Relaxed structures: Ge8S3Se4Te

In Ge8S3Se4Te, one Se atom in 12 (site 2 of 4) was replaced by P, Br or Sb. All runs used one cell of 48 atoms, in which the atoms and the lattice relaxed.

Ge8S3Se4Te (Cm), relaxed in rev-vdW-DF2 (CP2K):
{"group": "Cm", "cell": {"a": 6.877, "b": 3.968, "c": 27.521, "beta": 94.73}, "sites": [["Ge", "2a", 0.0039, 0.5, 0.5107], ["Ge", "2a", 0.1277, 0.5, 0.8816], ["Ge", "2a", 0.1281, 0, 0.3838], ["Ge", "2a", 0.252, 0, 0.7549], ["Ge", "2a", 0.256, 0.5, 0.2673], ["Ge", "2a", 0.3751, 0, 0.125], ["Ge", "2a", 0.3761, 0.5, 0.6279], ["Ge", "2a", 0.4996, 0.5, 0.9982], ["S", "2a", 0.185, 0, 0.5562], ["S", "2a", 0.3088, 0, 0.927], ["S", "2a", 0.4371, 0, 0.3123], ["Se", "2a", 0.0594, 0.5, 0.6792], ["Se", "2a", 0.183, 0.5, 0.0496], ["Se", "2a", 0.3114, 0.5, 0.4351], ["Se", "2a", 0.4352, 0.5, 0.8063], ["Te", "2a", 0.0614, 0, 0.1849]]}

P substituting for Se (site 2 of 4) in Ge8S3Se4Te (Cm), 1 in 12, relaxed in PBEsol (our DFT code):
48
Lattice="-5.8051 3.3503 0.0007 0.0011 6.7025 -0.0007 -1.933 -1.116 -25.9576" pbc="T T T"
Ge -3.869 2.234 -25.787
Ge -5.804 5.585 -25.787
Ge -1.934 5.585 -25.789
S -5.813 3.346 -24.102
S -1.918 3.344 -24.102
S -3.867 6.72 -24.102
Ge -1.938 1.116 -22.782
Ge -5.806 7.817 -22.782
Ge -3.872 4.466 -22.717
Se -3.867 2.24 -20.974
Se -5.797 5.584 -20.974
Se -1.933 5.586 -20.973
Ge -5.709 3.406 -19.459
Ge -2.037 3.409 -19.456
Ge -3.871 6.584 -19.456
P -3.867 4.469 -17.775
Se -1.931 1.119 -17.721
Se -5.8 7.82 -17.721
Ge -3.871 2.37 -16.367
Ge -5.687 5.516 -16.367
Ge -2.054 5.516 -16.366
S -1.949 3.366 -14.551
S -3.863 6.682 -14.551
S -5.785 3.362 -14.55
Ge -1.935 1.116 -13.3
Ge -3.87 4.467 -13.256
Ge -5.805 7.819 -13.3
Se -3.866 2.229 -11.362
Se -5.807 5.59 -11.362
Se -1.924 5.591 -11.364
Ge -5.803 3.352 -9.933
Ge -1.935 3.352 -9.933
Ge -3.869 6.701 -9.933
S -1.931 1.117 -8.157
S -3.867 4.469 -8.155
S -5.802 7.821 -8.157
Ge -3.871 2.233 -6.88
Ge -5.805 5.584 -6.88
Ge -1.935 5.585 -6.878
Te -5.802 3.352 -4.833
Te -1.933 3.351 -4.834
Te -3.868 6.703 -4.834
Ge -1.936 1.113 -3.151
Ge -5.808 7.82 -3.151
Ge -3.868 4.469 -3.149
Se -3.868 2.236 -1.299
Se -5.801 5.585 -1.299
Se -1.932 5.586 -1.308

P substituting for Se (site 2 of 4) in Ge8S3Se4Te (Cm), 1 in 12, relaxed in rev-vdW-DF2 (CP2K):
48
Lattice="-5.9229 3.4154 -0.0009 0.0036 6.8371 0.0009 -1.9837 -1.1453 -27.2589" pbc="T T T"
Ge -3.964 2.271 -27.116
Ge -5.935 5.685 -27.116
Ge -1.989 5.686 -27.117
S -5.934 3.409 -25.246
S -1.972 3.409 -25.246
S -3.953 6.84 -25.246
Ge -1.994 1.128 -23.958
Ge -5.939 7.962 -23.958
Ge -3.968 4.544 -23.905
Se -3.953 2.277 -21.985
Se -5.924 5.69 -21.985
Se -1.976 5.694 -21.983
Ge -5.856 3.454 -20.513
Ge -2.075 3.46 -20.505
Ge -3.961 6.726 -20.505
P -3.948 4.555 -18.651
Se -1.975 1.138 -18.598
Se -5.921 7.973 -18.598
Ge -3.955 2.413 -17.272
Ge -5.808 5.621 -17.272
Ge -2.101 5.622 -17.27
S -5.906 3.425 -15.247
S -1.987 3.428 -15.248
S -3.944 6.818 -15.248
Ge -1.977 1.137 -14.029
Ge -3.95 4.555 -13.979
Ge -5.924 7.972 -14.029
Se -3.946 2.273 -11.891
Se -5.923 5.699 -11.891
Se -1.965 5.701 -11.891
Ge -5.922 3.416 -10.489
Ge -1.976 3.418 -10.487
Ge -3.947 6.832 -10.487
S -1.972 1.139 -8.501
S -3.945 4.557 -8.5
S -5.919 7.975 -8.501
Ge -3.951 2.275 -7.258
Ge -5.924 5.693 -7.258
Ge -1.974 5.695 -7.257
Te -5.922 3.416 -4.991
Te -1.972 3.418 -4.99
Te -3.945 6.836 -4.99
Ge -1.977 1.136 -3.329
Ge -3.95 4.554 -3.329
Ge -5.924 7.972 -3.329
Se -3.948 2.278 -1.3
Se -5.921 5.694 -1.3
Se -1.971 5.697 -1.306

Br substituting for Se (site 2 of 4) in Ge8S3Se4Te (Cm), 1 in 12, relaxed in PBEsol (our DFT code):
48
Lattice="-5.8471 3.3369 0.0163 0.0337 6.7322 -0.0163 -1.8472 -1.0665 -26.1739" pbc="T T T"
Ge -3.793 2.286 -26.131
Ge -5.73 5.641 -26.131
Ge -1.82 5.662 -26.146
S -5.745 3.396 -24.362
S -1.838 3.418 -24.377
S -3.772 6.768 -24.377
Ge -1.858 1.165 -23.099
Ge -3.792 4.524 -23.123
Ge -5.733 7.878 -23.099
Se -3.805 2.284 -21.181
Se -5.738 5.632 -21.181
Se -1.84 5.65 -21.2
Ge -5.816 3.355 -19.76
Ge -1.802 3.374 -19.774
Ge -3.793 6.821 -19.774
Se -1.867 1.164 -17.762
Br -3.803 4.517 -17.774
Se -5.739 7.87 -17.762
Ge -3.818 2.077 -16.217
Ge -5.924 5.724 -16.217
Ge -1.674 5.746 -16.232
S -5.813 3.356 -14.555
S -1.836 3.377 -14.576
S -3.807 6.79 -14.576
Ge -1.885 1.155 -13.219
Ge -3.819 4.508 -13.237
Ge -5.756 7.859 -13.219
Se -3.847 2.268 -11.41
Se -5.773 5.603 -11.41
Se -1.889 5.622 -11.43
Ge -5.789 3.37 -9.929
Ge -1.884 3.389 -9.948
Ge -3.82 6.743 -9.948
S -3.861 4.484 -8.251
S -1.92 1.128 -8.246
S -5.797 7.843 -8.246
Ge -1.894 5.619 -6.964
Ge -3.867 2.24 -6.948
Ge -5.807 5.6 -6.948
Te -5.835 3.344 -4.919
Te -1.927 3.363 -4.934
Te -3.864 6.719 -4.934
Ge -1.94 1.118 -3.256
Ge -3.877 4.474 -3.253
Ge -5.815 7.83 -3.256
Se -3.899 2.224 -1.38
Se -5.837 5.58 -1.38
Se -1.928 5.599 -1.396

Br substituting for Se (site 2 of 4) in Ge8S3Se4Te (Cm), 1 in 12, relaxed in rev-vdW-DF2 (CP2K):
48
Lattice="-5.9656 3.4011 0.0205 0.0374 6.8669 -0.0205 -1.8634 -1.0758 -27.4949" pbc="T T T"
S -1.859 3.491 -25.555
S -3.834 6.912 -25.555
S -5.85 3.468 -25.536
Ge -1.869 1.203 -24.31
Ge -3.844 4.626 -24.321
Ge -5.821 8.048 -24.31
Se -3.868 2.336 -22.188
Se -5.839 5.75 -22.188
Se -1.859 5.772 -22.211
Ge -5.893 3.443 -20.789
Ge -1.834 3.466 -20.805
Ge -3.844 6.947 -20.805
Se -1.888 1.195 -18.57
Br -3.863 4.615 -18.614
Se -5.837 8.036 -18.57
Ge -3.873 2.113 -17.056
Ge -6.035 5.857 -17.056
Ge -1.668 5.882 -17.075
S -1.852 3.446 -15.258
S -3.87 6.941 -15.258
S -5.926 3.424 -15.231
Ge -3.859 4.617 -13.997
Ge -1.893 1.196 -13.913
Ge -5.839 8.031 -13.913
Se -3.921 2.313 -11.954
Se -5.885 5.715 -11.954
Se -1.921 5.736 -11.979
Ge -5.891 3.444 -10.504
Ge -1.898 3.465 -10.527
Ge -3.877 6.892 -10.527
S -1.965 1.146 -8.623
S -3.943 4.569 -8.626
S -5.918 7.993 -8.623
Ge -3.931 2.293 -7.362
Ge -5.908 5.717 -7.362
Ge -1.919 5.738 -7.382
Te -5.963 3.403 -5.118
Te -1.974 3.425 -5.138
Te -3.95 6.846 -5.138
Ge -1.979 1.139 -3.479
Ge -3.955 4.562 -3.476
Ge -5.931 7.984 -3.479
Se -3.991 2.26 -1.411
Se -5.967 5.682 -1.411
Se -1.978 5.703 -1.431
Ge -1.987 3.417 -0.016
Ge -3.963 6.839 -0.016
Ge 0.028 6.861 -0.036

Sb substituting for Se (site 2 of 4) in Ge8S3Se4Te (Cm), 1 in 12, relaxed in PBEsol (our DFT code):
48
Lattice="-5.8342 3.37 0.0014 -0.0014 6.7375 -0.0014 -1.9369 -1.1183 -26.1442" pbc="T T T"
Ge -3.882 2.252 -26.034
Ge -5.826 5.619 -26.034
Ge -1.937 5.62 -26.036
S -5.854 3.359 -24.331
S -1.911 3.36 -24.33
S -3.881 6.772 -24.33
Ge -1.94 1.126 -23.048
Ge -3.88 4.498 -22.959
Ge -5.83 7.865 -23.048
Se -3.882 2.295 -21.21
Se -5.789 5.598 -21.21
Se -1.976 5.597 -21.213
Ge -5.773 3.405 -19.734
Ge -1.993 3.404 -19.732
Ge -3.885 6.68 -19.732
Sb -3.885 4.495 -17.873
Se -1.939 1.129 -17.809
Se -5.827 7.864 -17.809
Ge -3.882 2.187 -16.369
Ge -1.885 5.65 -16.373
Ge -5.883 5.652 -16.369
S -5.809 3.384 -14.547
S -1.966 3.387 -14.55
S -3.885 6.712 -14.55
Ge -1.943 1.126 -13.3
Ge -3.889 4.493 -13.303
Ge -5.831 7.862 -13.3
Se -3.888 2.244 -11.377
Se -5.836 5.618 -11.377
Se -1.94 5.618 -11.377
Ge -5.838 3.368 -9.964
Ge -1.94 3.366 -9.963
Ge -3.89 6.744 -9.963
S -1.943 1.122 -8.181
S -3.886 4.495 -8.17
S -5.836 7.864 -8.181
Ge -3.888 2.249 -6.921
Ge -5.832 5.616 -6.921
Ge -1.948 5.614 -6.917
Te -5.83 3.372 -4.866
Te -1.945 3.369 -4.869
Te -3.89 6.739 -4.869
Ge -1.944 1.119 -3.203
Ge -3.884 4.496 -3.2
Ge -5.839 7.865 -3.203
Se -1.946 5.615 -1.355
Se -3.888 2.249 -1.335
Se -5.832 5.616 -1.335

Sb substituting for Se (site 2 of 4) in Ge8S3Se4Te (Cm), 1 in 12, relaxed in rev-vdW-DF2 (CP2K):
48
Lattice="-5.9483 3.4375 0.0017 -0.0028 6.8701 -0.0017 -1.9728 -1.139 -27.5954" pbc="T T T"
Ge -3.953 2.302 -27.542
Ge -5.934 5.733 -27.542
Ge -1.973 5.733 -27.546
S -5.953 3.435 -25.628
S -1.952 3.432 -25.629
S -3.955 6.901 -25.629
Ge -1.973 1.155 -24.381
Ge -5.937 8.022 -24.381
Ge -3.958 4.587 -24.318
Se -3.951 2.334 -22.346
Se -5.905 5.718 -22.346
Se -1.998 5.718 -22.342
Ge -5.879 3.478 -20.919
Ge -2.028 3.48 -20.912
Ge -3.951 6.812 -20.912
Sb -3.964 4.583 -18.836
Se -1.971 1.149 -18.745
Se -5.941 8.026 -18.745
Ge -1.911 5.768 -17.36
Ge -3.953 2.227 -17.344
Ge -5.999 5.771 -17.344
S -5.943 3.441 -15.302
S -2.004 3.45 -15.293
S -3.965 6.847 -15.293
Ge -1.987 1.142 -14.069
Ge -3.97 4.58 -14.073
Ge -5.955 8.016 -14.069
Se -3.969 2.287 -11.952
Se -5.955 5.727 -11.952
Se -1.985 5.726 -11.959
Ge -5.954 3.434 -10.56
Ge -1.986 3.433 -10.561
Ge -3.971 6.872 -10.561
S -1.984 1.146 -8.569
S -3.965 4.582 -8.563
S -5.951 8.016 -8.569
Ge -3.967 2.291 -7.34
Ge -5.95 5.726 -7.34
Ge -1.988 5.724 -7.342
Te -5.946 3.439 -5.064
Te -1.982 3.437 -5.067
Te -3.965 6.872 -5.067
Ge -1.981 1.146 -3.42
Ge -3.964 4.583 -3.421
Ge -5.949 8.019 -3.42
Se -3.961 2.294 -1.365
Se -5.945 5.73 -1.365
Se -1.98 5.729 -1.377
